Crystal record: Ge3ZnS4 (R-3m)

Ge3ZnS4 was built from Sn3ZnTe4 (R-3m; itself made from Pb3CdSe4 by substitution) by replacing Te by S, then replacing Sn by Ge.

Structure relaxed by r2SCAN in a DFT program. Relaxed separately: the hybrid HSE06, PBEsol and the machine-learned potential PET-MAD-S 1.6.

Computing times, on virtual CPUs of a shared AMD EPYC server
Method | k-points | One run
r2SCAN | 11×11×11 | 2 min on 1 CPU
PBEsol | 11×11×11 | 80 s on 1 CPU
r2SCAN+SOC | 11×11×11 | 3 min on 4 CPUs
HSE06 | 10×10×10 | 1.8 min on 16 CPUs
PET-MAD-S 1.6 | n/a | under 1 s on 1 CPU
One run is the wall time to compute the 8-atom cell from scratch, at fixed geometry with those k-points, plus any analysis of its bands, orbitals and charges, which differs between methods.

A machine-learned potential finds that this structure, once disturbed, distorts and gains at least 46 meV per atom. The formation energy's elemental references include the S8 molecule.

Band gap (eV): r2SCAN gives 0.00, HSE06 gives 0.39, PBEsol gives 0.00
Formation energy (eV/atom): r2SCAN gives −0.276, HSE06 gives −0.247, PBEsol gives −0.344, PET-MAD-S 1.6 gives −0.304
Volume per atom (Å³): r2SCAN gives 18.80, HSE06 gives 18.87, PBEsol gives 18.23, PET-MAD-S 1.6 gives 18.94
Bulk modulus (GPa): PBEsol gives 77
Harmonic-mean electron mass (m_e): HSE06 gives 0.155
Harmonic-mean hole mass (m_e): HSE06 gives 0.17
Shear modulus (GPa): PBEsol gives 32
Debye temperature from elasticity (K): PBEsol gives 330

It has no band gap in r2SCAN.

At 0 K, PBEsol finds it unstable, with imaginary vibration at the zone centre (down to 52i cm⁻¹).

data_Ge3ZnS4
_symmetry_space_group_name_H-M 'R-3m'
_symmetry_Int_Tables_number 166
_cell_length_a 3.771
_cell_length_b 3.771
_cell_length_c 36.634
_cell_angle_alpha 90
_cell_angle_beta 90
_cell_angle_gamma 120
loop_
_atom_site_label
_atom_site_fract_x
_atom_site_fract_y
_atom_site_fract_z
Zn1 0 0 0
Ge1 0 0 0.252
Ge2 0 0 0.5
S1 0 0 0.1238
S2 0 0 0.371

Zn has 6 S at 2.58 Å; Ge has 6 S at 2.68 to 2.70 Å.